Relaxed structures: C5H5BO4

Biaxial strain was applied to C5H5BO4 in the (001) plane. Positive strain is tensile. The atoms and the rest of the lattice relaxed, so that the only stress is the imposed one.

C5H5BO4 (P21/c), relaxed in r2SCAN+D3(BJ):
{"group": "P2_1/c", "cell": {"a": 3.61, "b": 14.173, "c": 11.202, "beta": 96.94}, "sites": [["B", "4e", 0.4382, 0.1358, 0.0471], ["C", "4e", 0.1049, 0.1772, 0.3937], ["C", "4e", 0.295, 0.1768, 0.5144], ["C", "4e", 0.3865, 0.0971, 0.5906], ["C", "4e", 0.4219, 0.632, 0.808], ["C", "4e", 0.4353, 0.2436, 0.0761], ["H", "4e", 0.0684, 0.2464, 0.3502], ["H", "4e", 0.2464, 0.5959, 0.2977], ["H", "4e", 0.283, 0.0405, 0.9215], ["H", "4e", 0.2929, 0.6011, 0.7256], ["H", "4e", 0.3129, 0.0245, 0.5727], ["O", "4e", 0.0092, 0.6052, 0.1598], ["O", "4e", 0.2498, 0.1073, 0.9413], ["O", "4e", 0.3766, 0.5729, 0.3753], ["O", "4e", 0.3923, 0.728, 0.8153]]}

C5H5BO4 (P21/c), relaxed in rVV10:
{"group": "P2_1/c", "cell": {"a": 3.618, "b": 14.217, "c": 11.214, "beta": 96.85}, "sites": [["B", "4e", 0.4383, 0.1364, 0.0471], ["C", "4e", 0.1068, 0.1757, 0.3941], ["C", "4e", 0.2968, 0.1758, 0.5152], ["C", "4e", 0.388, 0.096, 0.5918], ["C", "4e", 0.4197, 0.6307, 0.8062], ["C", "4e", 0.437, 0.2441, 0.0768], ["H", "4e", 0.0717, 0.2446, 0.3492], ["H", "4e", 0.2446, 0.5948, 0.2966], ["H", "4e", 0.2819, 0.0409, 0.9202], ["H", "4e", 0.2907, 0.5998, 0.7234], ["H", "4e", 0.3134, 0.0232, 0.5739], ["O", "4e", 0.01, 0.6028, 0.159], ["O", "4e", 0.2486, 0.1083, 0.9403], ["O", "4e", 0.3769, 0.5724, 0.3754], ["O", "4e", 0.3894, 0.7275, 0.8134]]}

C5H5BO4 (P21/c), relaxed in r2SCAN+D3(BJ)-ATM:
{"group": "P2_1/c", "cell": {"a": 3.629, "b": 14.205, "c": 11.239, "beta": 97.17}, "sites": [["B", "4e", 0.4374, 0.1358, 0.0463], ["C", "4e", 0.1017, 0.1777, 0.3932], ["C", "4e", 0.2918, 0.1773, 0.5137], ["C", "4e", 0.3825, 0.0978, 0.5897], ["C", "4e", 0.4257, 0.6324, 0.8091], ["C", "4e", 0.4329, 0.2434, 0.0752], ["H", "4e", 0.0664, 0.2467, 0.3497], ["H", "4e", 0.2486, 0.5964, 0.2985], ["H", "4e", 0.2836, 0.0405, 0.9214], ["H", "4e", 0.2971, 0.6015, 0.7269], ["H", "4e", 0.3087, 0.0253, 0.5718], ["O", "4e", 0.0136, 0.6059, 0.1601], ["O", "4e", 0.2504, 0.1071, 0.9407], ["O", "4e", 0.377, 0.5733, 0.376], ["O", "4e", 0.395, 0.7282, 0.8165]]}

C5H5BO4 (P21/c), relaxed in HSE06+D3(BJ):
{"group": "P2_1/c", "cell": {"a": 3.728, "b": 14.185, "c": 11.342, "beta": 98.87}, "sites": [["B", "4e", 0.4423, 0.1364, 0.0447], ["C", "4e", 0.1006, 0.1775, 0.3923], ["C", "4e", 0.2916, 0.1771, 0.513], ["C", "4e", 0.3794, 0.0977, 0.5894], ["C", "4e", 0.4286, 0.6325, 0.8097], ["C", "4e", 0.4353, 0.2441, 0.0743], ["H", "4e", 0.0718, 0.2462, 0.3482], ["H", "4e", 0.2482, 0.5965, 0.3], ["H", "4e", 0.2889, 0.0413, 0.9201], ["H", "4e", 0.3015, 0.6015, 0.7273], ["H", "4e", 0.3047, 0.0252, 0.5718], ["O", "4e", 0.0218, 0.6064, 0.1599], ["O", "4e", 0.2583, 0.1079, 0.9389], ["O", "4e", 0.3718, 0.5739, 0.3781], ["O", "4e", 0.3955, 0.7275, 0.8178]]}

C5H5BO4 (P21/c), -2.4% biaxial strain in the (001) plane, relaxed in r2SCAN+D3(BJ):
{"group": "P2_1/c", "cell": {"a": 3.521, "b": 13.844, "c": 11.382, "beta": 97.34}, "sites": [["B", "4e", 0.421, 0.1349, 0.0497], ["C", "4e", 0.097, 0.1768, 0.3942], ["C", "4e", 0.2807, 0.1744, 0.5147], ["C", "4e", 0.37, 0.0922, 0.5891], ["C", "4e", 0.4164, 0.2448, 0.0784], ["C", "4e", 0.4447, 0.6269, 0.8085], ["H", "4e", 0.0556, 0.2485, 0.354], ["H", "4e", 0.2531, 0.5948, 0.2969], ["H", "4e", 0.2716, 0.0388, 0.9227], ["H", "4e", 0.2983, 0.0179, 0.5699], ["H", "4e", 0.3205, 0.5944, 0.7267], ["O", "4e", 0.007, 0.6038, 0.1625], ["O", "4e", 0.2297, 0.1063, 0.9448], ["O", "4e", 0.3884, 0.5709, 0.3732], ["O", "4e", 0.4155, 0.7254, 0.8137]]}

C5H5BO4 (P21/c), -2.4% biaxial strain in the (001) plane, relaxed in rVV10:
{"group": "P2_1/c", "cell": {"a": 3.526, "b": 13.871, "c": 11.415, "beta": 97.63}, "sites": [["B", "4e", 0.4321, 0.1357, 0.0517], ["C", "4e", 0.115, 0.1746, 0.3968], ["C", "4e", 0.297, 0.1728, 0.518], ["C", "4e", 0.386, 0.0907, 0.5934], ["C", "4e", 0.4291, 0.6258, 0.8035], ["C", "4e", 0.4317, 0.2455, 0.0816], ["H", "4e", 0.0779, 0.2461, 0.3549], ["H", "4e", 0.2381, 0.5929, 0.2941], ["H", "4e", 0.2738, 0.04, 0.9224], ["H", "4e", 0.3058, 0.5936, 0.7208], ["H", "4e", 0.3135, 0.0162, 0.5742], ["O", "4e", 0.0065, 0.1006, 0.3405], ["O", "4e", 0.236, 0.1083, 0.9457], ["O", "4e", 0.3781, 0.5699, 0.3717], ["O", "4e", 0.3998, 0.7252, 0.8089]]}

C5H5BO4 (P21/c), -2.4% biaxial strain in the (001) plane, relaxed in r2SCAN+D3(BJ)-ATM:
{"group": "P2_1/c", "cell": {"a": 3.54, "b": 13.869, "c": 11.425, "beta": 97.64}, "sites": [["B", "4e", 0.4225, 0.135, 0.049], ["C", "4e", 0.0969, 0.177, 0.3938], ["C", "4e", 0.2801, 0.1746, 0.5142], ["C", "4e", 0.3682, 0.0926, 0.5885], ["C", "4e", 0.4169, 0.2448, 0.0776], ["C", "4e", 0.4464, 0.6273, 0.8093], ["H", "4e", 0.0585, 0.2485, 0.3533], ["H", "4e", 0.2531, 0.5951, 0.2975], ["H", "4e", 0.2728, 0.0388, 0.9227], ["H", "4e", 0.296, 0.0185, 0.5695], ["H", "4e", 0.3229, 0.5949, 0.7275], ["O", "4e", 0.0099, 0.6041, 0.1624], ["O", "4e", 0.2317, 0.1063, 0.9444], ["O", "4e", 0.3868, 0.5713, 0.3738], ["O", "4e", 0.4158, 0.7255, 0.8146]]}

C5H5BO4 (P21/c), -2.4% biaxial strain in the (001) plane, relaxed in HSE06+D3(BJ):
{"group": "P2_1/c", "cell": {"a": 3.629, "b": 13.847, "c": 11.6, "beta": 99.6}, "sites": [["B", "4e", 0.4383, 0.1369, 0.0444], ["C", "4e", 0.1008, 0.1763, 0.3902], ["C", "4e", 0.2825, 0.1735, 0.5106], ["C", "4e", 0.3605, 0.0917, 0.5854], ["C", "4e", 0.4265, 0.2467, 0.0736], ["C", "4e", 0.4526, 0.6263, 0.8129], ["H", "4e", 0.0783, 0.2475, 0.3487], ["H", "4e", 0.2458, 0.5963, 0.3014], ["H", "4e", 0.2833, 0.0177, 0.5669], ["H", "4e", 0.2863, 0.0402, 0.9199], ["H", "4e", 0.3342, 0.5935, 0.731], ["O", "4e", 0.0209, 0.6046, 0.1646], ["O", "4e", 0.2528, 0.1083, 0.9395], ["O", "4e", 0.3712, 0.5732, 0.3787], ["O", "4e", 0.4127, 0.7235, 0.8191]]}

C5H5BO4 (P21/c), -1.2% biaxial strain in the (001) plane, relaxed in r2SCAN+D3(BJ):
{"group": "P2_1/c", "cell": {"a": 3.568, "b": 14.014, "c": 11.29, "beta": 97.22}, "sites": [["B", "4e", 0.436, 0.1356, 0.0484], ["C", "4e", 0.1067, 0.1766, 0.3942], ["C", "4e", 0.2934, 0.1754, 0.515], ["C", "4e", 0.3827, 0.0946, 0.5906], ["C", "4e", 0.428, 0.6294, 0.8075], ["C", "4e", 0.4328, 0.2444, 0.0774], ["H", "4e", 0.0706, 0.2469, 0.3518], ["H", "4e", 0.2441, 0.5952, 0.2971], ["H", "4e", 0.2804, 0.04, 0.9221], ["H", "4e", 0.3014, 0.5979, 0.7253], ["H", "4e", 0.3087, 0.0212, 0.5723], ["O", "4e", 0.0051, 0.6041, 0.1605], ["O", "4e", 0.2454, 0.1073, 0.9431], ["O", "4e", 0.3768, 0.572, 0.3743], ["O", "4e", 0.3972, 0.7266, 0.8141]]}

C5H5BO4 (P21/c), -1.2% biaxial strain in the (001) plane, relaxed in rVV10:
{"group": "P2_1/c", "cell": {"a": 3.573, "b": 14.041, "c": 11.31, "beta": 97.2}, "sites": [["B", "4e", 0.4352, 0.136, 0.0495], ["C", "4e", 0.1106, 0.1751, 0.3955], ["C", "4e", 0.2964, 0.1743, 0.5167], ["C", "4e", 0.386, 0.0933, 0.5928], ["C", "4e", 0.4253, 0.6282, 0.8047], ["C", "4e", 0.4343, 0.2449, 0.0793], ["H", "4e", 0.0755, 0.2453, 0.3519], ["H", "4e", 0.2418, 0.5938, 0.2953], ["H", "4e", 0.2779, 0.0405, 0.9214], ["H", "4e", 0.2995, 0.5966, 0.7218], ["H", "4e", 0.312, 0.0196, 0.5742], ["O", "4e", 0.003, 0.6016, 0.1591], ["O", "4e", 0.2424, 0.1083, 0.9431], ["O", "4e", 0.3778, 0.5711, 0.3735], ["O", "4e", 0.395, 0.7263, 0.8109]]}

C5H5BO4 (P21/c), -1.2% biaxial strain in the (001) plane, relaxed in r2SCAN+D3(BJ)-ATM:
{"group": "P2_1/c", "cell": {"a": 3.587, "b": 14.04, "c": 11.329, "beta": 97.46}, "sites": [["B", "4e", 0.4358, 0.1357, 0.0475], ["C", "4e", 0.104, 0.1769, 0.3936], ["C", "4e", 0.2909, 0.1757, 0.5141], ["C", "4e", 0.3793, 0.095, 0.5896], ["C", "4e", 0.431, 0.6297, 0.8088], ["C", "4e", 0.4312, 0.2443, 0.0764], ["H", "4e", 0.0693, 0.247, 0.3512], ["H", "4e", 0.2459, 0.5957, 0.298], ["H", "4e", 0.2814, 0.04, 0.9219], ["H", "4e", 0.3049, 0.5982, 0.7267], ["H", "4e", 0.305, 0.0218, 0.5714], ["O", "4e", 0.0093, 0.6046, 0.1608], ["O", "4e", 0.2466, 0.1072, 0.9423], ["O", "4e", 0.3767, 0.5724, 0.3751], ["O", "4e", 0.3991, 0.7266, 0.8154]]}

C5H5BO4 (P21/c), -1.2% biaxial strain in the (001) plane, relaxed in HSE06+D3(BJ):
{"group": "P2_1/c", "cell": {"a": 3.677, "b": 14.017, "c": 11.522, "beta": 99.41}, "sites": [["B", "4e", 0.4454, 0.1373, 0.0419], ["C", "4e", 0.1004, 0.1767, 0.3888], ["C", "4e", 0.2868, 0.1749, 0.5091], ["C", "4e", 0.3662, 0.0943, 0.5847], ["C", "4e", 0.4342, 0.246, 0.071], ["C", "4e", 0.4424, 0.6288, 0.8143], ["H", "4e", 0.0786, 0.2465, 0.3458], ["H", "4e", 0.2459, 0.5972, 0.3028], ["H", "4e", 0.2872, 0.0213, 0.5669], ["H", "4e", 0.292, 0.0409, 0.9187], ["H", "4e", 0.3208, 0.5967, 0.7323], ["O", "4e", 0.0258, 0.6055, 0.1643], ["O", "4e", 0.2627, 0.1085, 0.9366], ["O", "4e", 0.3677, 0.5744, 0.3806], ["O", "4e", 0.4017, 0.7247, 0.8216]]}

C5H5BO4 (P21/c), +1.2% biaxial strain in the (001) plane, relaxed in r2SCAN+D3(BJ):
{"group": "P2_1/c", "cell": {"a": 3.656, "b": 14.355, "c": 11.133, "beta": 96.68}, "sites": [["B", "4e", 0.4351, 0.1356, 0.0445], ["C", "4e", 0.0974, 0.1787, 0.3915], ["C", "4e", 0.2898, 0.179, 0.512], ["C", "4e", 0.3826, 0.1004, 0.5884], ["C", "4e", 0.4243, 0.6349, 0.8105], ["C", "4e", 0.4309, 0.2423, 0.0731], ["H", "4e", 0.061, 0.2467, 0.3469], ["H", "4e", 0.2526, 0.5972, 0.2997], ["H", "4e", 0.2832, 0.0405, 0.9204], ["H", "4e", 0.2937, 0.6044, 0.7283], ["H", "4e", 0.3096, 0.0287, 0.5707], ["O", "4e", 0.0184, 0.6073, 0.1607], ["O", "4e", 0.2494, 0.1066, 0.9387], ["O", "4e", 0.3801, 0.574, 0.3774], ["O", "4e", 0.3952, 0.7296, 0.8183]]}

C5H5BO4 (P21/c), +1.2% biaxial strain in the (001) plane, relaxed in rVV10:
{"group": "P2_1/c", "cell": {"a": 3.66, "b": 14.382, "c": 11.127, "beta": 96.5}, "sites": [["B", "4e", 0.4345, 0.1361, 0.0455], ["C", "4e", 0.0992, 0.1769, 0.3929], ["C", "4e", 0.292, 0.1777, 0.5138], ["C", "4e", 0.3855, 0.0989, 0.5907], ["C", "4e", 0.4208, 0.6333, 0.8077], ["C", "4e", 0.4323, 0.2429, 0.0749], ["H", "4e", 0.0628, 0.2447, 0.347], ["H", "4e", 0.2515, 0.5958, 0.2976], ["H", "4e", 0.2816, 0.0408, 0.9196], ["H", "4e", 0.2897, 0.6029, 0.7249], ["H", "4e", 0.312, 0.0268, 0.5728], ["O", "4e", 0.0186, 0.6045, 0.159], ["O", "4e", 0.2473, 0.1076, 0.9385], ["O", "4e", 0.3814, 0.5732, 0.3766], ["O", "4e", 0.3922, 0.7291, 0.8152]]}

C5H5BO4 (P21/c), +1.2% biaxial strain in the (001) plane, relaxed in r2SCAN+D3(BJ)-ATM:
{"group": "P2_1/c", "cell": {"a": 3.675, "b": 14.381, "c": 11.172, "beta": 96.93}, "sites": [["B", "4e", 0.4355, 0.1356, 0.0437], ["C", "4e", 0.0957, 0.1791, 0.3909], ["C", "4e", 0.288, 0.1794, 0.5112], ["C", "4e", 0.3799, 0.1009, 0.5874], ["C", "4e", 0.4269, 0.6352, 0.8117], ["C", "4e", 0.4299, 0.2421, 0.0721], ["H", "4e", 0.0603, 0.247, 0.3463], ["H", "4e", 0.2536, 0.5977, 0.3005], ["H", "4e", 0.2843, 0.0404, 0.9202], ["H", "4e", 0.297, 0.6047, 0.7296], ["H", "4e", 0.3065, 0.0293, 0.5698], ["O", "4e", 0.0212, 0.6079, 0.1611], ["O", "4e", 0.2509, 0.1065, 0.9381], ["O", "4e", 0.3795, 0.5744, 0.3781], ["O", "4e", 0.3967, 0.7297, 0.8195]]}

C5H5BO4 (P21/c), +1.2% biaxial strain in the (001) plane, relaxed in HSE06+D3(BJ):
{"group": "P2_1/c", "cell": {"a": 3.766, "b": 14.358, "c": 11.304, "beta": 98.76}, "sites": [["B", "4e", 0.4421, 0.1364, 0.0419], ["C", "4e", 0.0969, 0.1786, 0.3898], ["C", "4e", 0.2893, 0.179, 0.5103], ["C", "4e", 0.3774, 0.1007, 0.587], ["C", "4e", 0.4294, 0.6352, 0.8125], ["C", "4e", 0.4339, 0.2431, 0.071], ["H", "4e", 0.0683, 0.2462, 0.3444], ["H", "4e", 0.251, 0.5978, 0.3022], ["H", "4e", 0.2902, 0.0413, 0.919], ["H", "4e", 0.3018, 0.6045, 0.73], ["H", "4e", 0.3029, 0.029, 0.5697], ["O", "4e", 0.0266, 0.6081, 0.1612], ["O", "4e", 0.26, 0.1074, 0.9361], ["O", "4e", 0.3728, 0.5751, 0.3804], ["O", "4e", 0.3961, 0.7289, 0.821]]}

C5H5BO4 (P21/c), +2.4% biaxial strain in the (001) plane, relaxed in r2SCAN+D3(BJ):
{"group": "P2_1/c", "cell": {"a": 3.699, "b": 14.525, "c": 11.053, "beta": 96.4}, "sites": [["B", "4e", 0.4359, 0.1354, 0.0428], ["C", "4e", 0.0965, 0.1801, 0.3899], ["C", "4e", 0.2908, 0.181, 0.5103], ["C", "4e", 0.3854, 0.1034, 0.587], ["C", "4e", 0.4207, 0.6376, 0.8122], ["C", "4e", 0.4319, 0.241, 0.071], ["H", "4e", 0.0588, 0.2471, 0.3444], ["H", "4e", 0.254, 0.5982, 0.3011], ["H", "4e", 0.2843, 0.0406, 0.9197], ["H", "4e", 0.2888, 0.6075, 0.7299], ["H", "4e", 0.3133, 0.0324, 0.5694], ["O", "4e", 0.0194, 0.6092, 0.1614], ["O", "4e", 0.2515, 0.1061, 0.9369], ["O", "4e", 0.3804, 0.5748, 0.3787], ["O", "4e", 0.3928, 0.7312, 0.8203]]}

C5H5BO4 (P21/c), +2.4% biaxial strain in the (001) plane, relaxed in rVV10:
{"group": "P2_1/c", "cell": {"a": 3.704, "b": 14.553, "c": 11.033, "beta": 96.14}, "sites": [["B", "4e", 0.4358, 0.136, 0.0436], ["C", "4e", 0.0976, 0.1781, 0.3913], ["C", "4e", 0.2931, 0.1796, 0.512], ["C", "4e", 0.3888, 0.1018, 0.5892], ["C", "4e", 0.4161, 0.6359, 0.8096], ["C", "4e", 0.4338, 0.2418, 0.0726], ["H", "4e", 0.0589, 0.2449, 0.3446], ["H", "4e", 0.253, 0.5968, 0.2989], ["H", "4e", 0.283, 0.6059, 0.7268], ["H", "4e", 0.2833, 0.0409, 0.9188], ["H", "4e", 0.316, 0.0305, 0.5715], ["O", "4e", 0.02, 0.6062, 0.1596], ["O", "4e", 0.2502, 0.1072, 0.9365], ["O", "4e", 0.3816, 0.5741, 0.378], ["O", "4e", 0.3887, 0.7305, 0.8175]]}

C5H5BO4 (P21/c), +2.4% biaxial strain in the (001) plane, relaxed in r2SCAN+D3(BJ)-ATM:
{"group": "P2_1/c", "cell": {"a": 3.718, "b": 14.551, "c": 11.093, "beta": 96.67}, "sites": [["B", "4e", 0.4364, 0.1354, 0.042], ["C", "4e", 0.0952, 0.1805, 0.3893], ["C", "4e", 0.2893, 0.1814, 0.5096], ["C", "4e", 0.3828, 0.1039, 0.5861], ["C", "4e", 0.4234, 0.638, 0.8133], ["C", "4e", 0.431, 0.2409, 0.0701], ["H", "4e", 0.0587, 0.2474, 0.3439], ["H", "4e", 0.2545, 0.5986, 0.3019], ["H", "4e", 0.2855, 0.0405, 0.9195], ["H", "4e", 0.2922, 0.6079, 0.7311], ["H", "4e", 0.3103, 0.0331, 0.5685], ["O", "4e", 0.0217, 0.6099, 0.1618], ["O", "4e", 0.2531, 0.106, 0.9363], ["O", "4e", 0.3796, 0.5751, 0.3794], ["O", "4e", 0.3944, 0.7313, 0.8214]]}

C5H5BO4 (P21/c), +2.4% biaxial strain in the (001) plane, relaxed in HSE06+D3(BJ):
{"group": "P2_1/c", "cell": {"a": 3.81, "b": 14.528, "c": 11.221, "beta": 98.49}, "sites": [["B", "4e", 0.4425, 0.1361, 0.0405], ["C", "4e", 0.0965, 0.18, 0.3883], ["C", "4e", 0.2906, 0.181, 0.5089], ["C", "4e", 0.3805, 0.1037, 0.5859], ["C", "4e", 0.4259, 0.6379, 0.8138], ["C", "4e", 0.4346, 0.2418, 0.0693], ["H", "4e", 0.0663, 0.2466, 0.3421], ["H", "4e", 0.252, 0.5987, 0.3033], ["H", "4e", 0.291, 0.0414, 0.9184], ["H", "4e", 0.2969, 0.6077, 0.7313], ["H", "4e", 0.3071, 0.0328, 0.5686], ["O", "4e", 0.0262, 0.6101, 0.1618], ["O", "4e", 0.2614, 0.1069, 0.9347], ["O", "4e", 0.3735, 0.5758, 0.3814], ["O", "4e", 0.3941, 0.7305, 0.8226]]}

C5H5BO4 (P21/c), +2.4% biaxial strain in the (001) plane, other dimensions held, relaxed in r2SCAN+D3(BJ):
{"group": "P2_1/c", "cell": {"a": 3.699, "b": 14.525, "c": 11.196, "beta": 96.89}, "sites": [["B", "4e", 0.4376, 0.1357, 0.0411], ["C", "4e", 0.0927, 0.1806, 0.3885], ["C", "4e", 0.2858, 0.1811, 0.5083], ["C", "4e", 0.376, 0.1033, 0.5844], ["C", "4e", 0.4295, 0.2414, 0.0688], ["C", "4e", 0.4302, 0.637, 0.8152], ["H", "4e", 0.0581, 0.2477, 0.3437], ["H", "4e", 0.2557, 0.5991, 0.3029], ["H", "4e", 0.2879, 0.0405, 0.9194], ["H", "4e", 0.3011, 0.6067, 0.7333], ["H", "4e", 0.3016, 0.0324, 0.5668], ["O", "4e", 0.0255, 0.6101, 0.1627], ["O", "4e", 0.2563, 0.1062, 0.9357], ["O", "4e", 0.3783, 0.5755, 0.3803], ["O", "4e", 0.398, 0.7305, 0.8231]]}

C5H5BO4 (P21/c), +2.4% biaxial strain in the (001) plane, other dimensions held, relaxed in rVV10:
{"group": "P2_1/c", "cell": {"a": 3.704, "b": 14.553, "c": 11.219, "beta": 96.98}, "sites": [["B", "4e", 0.4369, 0.1364, 0.0414], ["C", "4e", 0.0935, 0.1783, 0.3896], ["C", "4e", 0.2875, 0.1795, 0.5096], ["C", "4e", 0.3789, 0.1017, 0.5865], ["C", "4e", 0.4262, 0.6356, 0.8128], ["C", "4e", 0.4308, 0.2421, 0.0699], ["H", "4e", 0.0607, 0.2451, 0.343], ["H", "4e", 0.2553, 0.5977, 0.3011], ["H", "4e", 0.2867, 0.0408, 0.918], ["H", "4e", 0.2962, 0.6055, 0.7303], ["H", "4e", 0.3043, 0.0305, 0.569], ["O", "4e", 0.029, 0.6068, 0.1609], ["O", "4e", 0.2544, 0.1072, 0.9347], ["O", "4e", 0.3796, 0.5749, 0.3801], ["O", "4e", 0.3944, 0.7301, 0.8207]]}

C5H5BO4 (P21/c), +2.4% biaxial strain in the (001) plane, other dimensions held, relaxed in r2SCAN+D3(BJ)-ATM:
{"group": "P2_1/c", "cell": {"a": 3.718, "b": 14.551, "c": 11.246, "beta": 97.19}, "sites": [["B", "4e", 0.4373, 0.1357, 0.0401], ["C", "4e", 0.0905, 0.1811, 0.3876], ["C", "4e", 0.2835, 0.1815, 0.5071], ["C", "4e", 0.3726, 0.1038, 0.5831], ["C", "4e", 0.4277, 0.2412, 0.0676], ["C", "4e", 0.434, 0.6374, 0.8167], ["H", "4e", 0.0565, 0.2481, 0.3429], ["H", "4e", 0.2571, 0.5996, 0.304], ["H", "4e", 0.289, 0.0404, 0.9191], ["H", "4e", 0.298, 0.0332, 0.5654], ["H", "4e", 0.3059, 0.607, 0.735], ["O", "4e", 0.0284, 0.6108, 0.1635], ["O", "4e", 0.2574, 0.1059, 0.9349], ["O", "4e", 0.3783, 0.5759, 0.3812], ["O", "4e", 0.4005, 0.7307, 0.8246]]}

C5H5BO4 (P21/c), +2.4% biaxial strain in the (001) plane, other dimensions held, relaxed in HSE06+D3(BJ):
{"group": "P2_1/c", "cell": {"a": 3.811, "b": 14.528, "c": 11.4, "beta": 99.11}, "sites": [["B", "4e", 0.4426, 0.1365, 0.0386], ["C", "4e", 0.091, 0.1808, 0.3864], ["C", "4e", 0.2838, 0.1812, 0.5061], ["C", "4e", 0.3688, 0.1036, 0.5822], ["C", "4e", 0.43, 0.2421, 0.0666], ["C", "4e", 0.4387, 0.6373, 0.8177], ["H", "4e", 0.062, 0.2476, 0.3413], ["H", "4e", 0.2558, 0.5997, 0.3055], ["H", "4e", 0.2933, 0.0329, 0.5647], ["H", "4e", 0.2949, 0.0413, 0.918], ["H", "4e", 0.3136, 0.6067, 0.7357], ["O", "4e", 0.0326, 0.6112, 0.164], ["O", "4e", 0.2659, 0.1068, 0.9332], ["O", "4e", 0.3736, 0.5766, 0.3831], ["O", "4e", 0.4022, 0.7298, 0.8261]]}
